Computed properties of PtCdAl2 (P-3m1)

This crystal was derived from PtZnAl2 (P-3m1; itself made from SnCu by substitution) by replacing Zn by Cd.

How was it computed?
VASP relaxed the cell in PBEsol, with PBE PAW potentials (Al, Cd, Pt), a 500 eV cutoff, Gaussian smearing of 0.1 eV. A copy was also relaxed with the machine-learned potential PET-OMAD-S.

Computing times, on virtual CPUs of a shared server
Method | k-points | One run
PBEsol (VASP) | 10×10×7 | 84 s on 1 CPU
PET-OMAD-S | n/a | under 1 s on 1 CPU
One run is the wall time to compute the 4-atom cell from scratch, at fixed geometry with those k-points, plus any analysis of its bands, orbitals and charges, which differs between methods.

The density of states is a broadened average over interpolated bands, and can be 20% or more from the value at the Fermi level itself. The Fermi velocity is from interpolated bands, which at times puts it 10 to 20% too low.

Where are the atoms?
The crystal is trigonal (P-3m1). Its primitive cell in POSCAR format:
PtCdAl2
1.0
4.1073 0 0
-2.0536 3.557 0
0 0 5.3975
Al Cd Pt
2 1 1
Direct
0.3333 0.6667 0.1586
0.6667 0.3333 0.8414
0 0 0.5
0 0 0

What is known of its stability?
At 0 K, PET-OMAD-S finds a vibration that is very soft or unstable.

What does the calculation predict?
Property | PBEsol | PET-OMAD-S
Formation energy (eV/atom) | −0.411 | −0.405
Volume per atom (Å³) | 19.71 | 20.55
Bulk modulus (GPa) | n/a | 58
Density of states at E_F (states/eV per atom) | 0.52 | n/a
Mean Fermi velocity (10⁵ m/s) | 7.3 | n/a

It has no band gap in PBEsol, and the states at the Fermi level are mainly Pt d, Pt p and Al p.